Relaxed structures: Nb3WO6

One point defect at a time was put into Nb3WO6: O vacancy (site 1 of 2); H interstitial. The perfect cell has 30 atoms. Its lattice was held, and the atoms relaxed.

Nb3WO6 (P1), relaxed in r2SCAN:
30
Lattice="2.4279 1.4017 5.5272 -4.8558 -2.8035 5.5272 7.2836 -4.2052 0" pbc="T T T"
Nb 2.428 -1.401 0.07
W 0 0 2.715
Nb 0 -2.803 2.823
Nb 4.856 -2.803 2.823
O 3.23 -5.553 4.135
O 0.86 -4.226 4.136
O 5.716 -4.226 4.136
O -1.662 -2.837 4.135
O 3.194 -2.837 4.135
O 8.05 -2.837 4.135
O 0.802 -1.347 4.135
O 5.657 -1.347 4.135
O 3.288 -0.021 4.136
Nb -2.428 -1.402 5.473
Nb 2.428 -1.402 5.473
Nb 2.428 -4.205 5.597
Nb 0 0.001 5.597
O 1.621 -5.638 6.91
O -0.784 -4.188 6.911
O 4.072 -4.188 6.911
O -3.265 -2.79 6.911
O 1.591 -2.79 6.911
O 6.447 -2.79 6.911
O -0.807 -1.432 6.91
O 4.049 -1.432 6.91
O 1.644 0.017 6.911
W 0 -2.803 8.242
W 4.855 -2.803 8.242
Nb -2.427 -1.402 8.35
Nb 2.428 -4.206 11

Nb3WO6 (started in P1), relaxed in PBEsol (doubtful: it relaxed to a cell whose proportions differ from the given one's by over 8%):
{"group": "R3", "cell": {"a": 4.834, "c": 16.48}, "sites": [["Nb", "3a", 0, 0, 0.3373], ["Nb", "3a", 0, 0, 0.6636], ["Nb", "3a", 0, 0, 0.8368], ["O", "9b", 0.0052, 0.6786, 0.2492], ["O", "9b", 0.0071, 0.3382, 0.7503], ["W", "3a", 0, 0, 0.1638]]}

A neutral O vacancy (site 1 of 2) in Nb3WO6 (P1), 30-atom cell, relaxed in r2SCAN (doubtful: the cells may differ in a second way, such as a distortion that only some of them made, so their differences needn't come from the stated change):
29
Lattice="2.4279 1.4017 5.5272 -4.8558 -2.8035 5.5272 7.2836 -4.2052 0" pbc="T T T"
Nb 2.435 -1.403 0.101
W -0.041 -0.091 2.721
Nb 4.865 -3.045 2.874
Nb -0.053 -2.758 2.852
O 8.062 -2.851 4.039
O -1.778 -2.723 4.022
O 5.568 -1.322 3.992
O 0.836 -4.147 4.114
O 3.338 0.082 4.134
O 3.215 -2.896 4.236
O 0.892 -1.276 4.206
O 5.734 -4.252 4.345
Nb 4.602 -5.668 5.413
Nb 2.651 -1.403 5.416
Nb 2.316 -4.354 5.645
Nb 7.333 -4.047 5.581
O 1.711 -0.018 6.737
O 1.685 -2.689 6.831
O -0.83 -1.339 6.829
O 1.56 -5.77 6.89
O -3.329 -2.752 6.937
O 6.412 -2.826 6.89
O 4.023 -4.235 6.966
O 4.033 -1.433 7.01
O -0.676 -4.252 7.065
W 0.026 -2.647 8.159
W 4.957 -2.917 8.343
Nb 4.967 -5.497 8.38
Nb 2.375 -4.222 10.955

A neutral O vacancy (site 1 of 2) in Nb3WO6 (P1), 30-atom cell, relaxed in PBEsol (doubtful: it relaxed to a cell whose proportions differ from the given one's by over 8%):
29
Lattice="2.4169 1.3954 5.4932 -4.8339 -2.7908 5.4932 7.2508 -4.1863 0" pbc="T T T"
Nb 2.401 -1.39 0.089
W 2.508 -4.224 2.732
W -0.012 -0.032 2.695
Nb -0.039 -2.784 2.807
Nb 4.852 -2.834 2.807
O 0.851 -4.175 4.088
O 5.69 -4.244 4.107
O 8.023 -2.857 4.1
O -1.695 -2.785 4.098
O 3.187 -2.816 4.122
O 0.808 -1.361 4.099
O 5.63 -1.332 4.102
O 3.276 0.002 4.108
Nb 4.744 -5.563 5.402
Nb 2.432 -1.393 5.422
Nb 2.409 -4.269 5.538
Nb 0.007 -0.039 5.548
O 6.429 -2.781 6.84
O 1.599 -2.746 6.837
O 1.612 -5.628 6.874
O -0.757 -4.196 6.881
O 4.059 -4.179 6.901
O -3.279 -2.745 6.879
O -0.803 -1.389 6.893
O 3.985 -1.417 6.898
O 1.611 0.034 6.858
W 0.016 -2.767 8.185
Nb 4.9 -5.487 8.365
Nb 2.428 -4.192 10.921

A neutral H interstitial in Nb3WO6 (P1), 30-atom cell, relaxed in r2SCAN (doubtful: the cells may differ in a second way, such as a distortion that only some of them made, so their differences needn't come from the stated change):
31
Lattice="2.4279 1.4017 5.5272 -4.8558 -2.8035 5.5272 7.2836 -4.2052 0" pbc="T T T"
O 4.048 -1.438 1.805
Nb -0.093 -2.69 2.74
W -0.033 -0.024 2.677
Nb 4.906 -2.965 2.866
O 0.969 -4.178 3.897
O -1.746 -2.677 4.002
O 5.609 -1.299 4.038
O 5.709 -4.335 4.093
O 3.216 -2.856 4.103
O 8.033 -2.817 4.131
O 0.809 -1.414 4.093
O 3.284 -5.461 4.253
O 3.376 0.07 4.334
Nb 0.058 -5.431 5.398
H -0.516 -3.672 5.384
Nb 2.359 -1.43 5.414
Nb -2.305 -1.47 5.535
Nb 0.054 -0.087 5.53
Nb 2.328 -4.087 5.603
Nb -2.247 -4.137 5.703
O 6.578 -2.756 6.817
O 1.431 -2.713 6.83
O 1.594 -5.612 6.888
O 4.076 -4.249 6.868
O 4.03 -1.43 6.93
O 1.621 0.066 6.875
O -0.739 -1.304 6.993
O -3.184 -2.741 7.055
W 5.024 -2.845 8.176
W -0.039 -2.636 8.291
Nb 4.915 -5.486 8.45

A neutral H interstitial in Nb3WO6 (P1), 30-atom cell, relaxed in PBEsol (doubtful: it relaxed to a cell whose proportions differ from the given one's by over 8%):
31
Lattice="2.4169 1.3954 5.4932 -4.8339 -2.7908 5.4932 7.2508 -4.1863 0" pbc="T T T"
Nb -0.041 -2.716 2.736
W -0.01 -0.007 2.677
Nb 4.88 -2.906 2.85
O 0.938 -4.188 3.95
O -1.721 -2.65 3.99
O 5.696 -4.277 4.089
O 3.211 -2.826 4.1
O 8.014 -2.791 4.114
O 0.814 -1.391 4.082
O 5.588 -1.321 4.055
O 3.268 -5.457 4.16
O 3.337 0.077 4.256
H -0.554 -3.724 5.284
Nb 0.044 -5.453 5.405
Nb 2.377 -1.41 5.402
Nb -2.356 -1.42 5.484
Nb 0.043 -0.051 5.51
Nb -2.283 -4.11 5.629
Nb 2.372 -4.115 5.564
O 6.527 -2.756 6.822
O 1.472 -2.713 6.807
O 1.621 0.059 6.843
O 1.609 -5.594 6.853
O 4.06 -4.175 6.859
O 4.033 -1.401 6.858
O -0.747 -1.323 6.929
O -3.191 -2.739 6.958
O -0.807 -4.216 7.223
W 4.942 -2.793 8.151
W -0.01 -2.637 8.241
Nb 4.881 -5.492 8.362
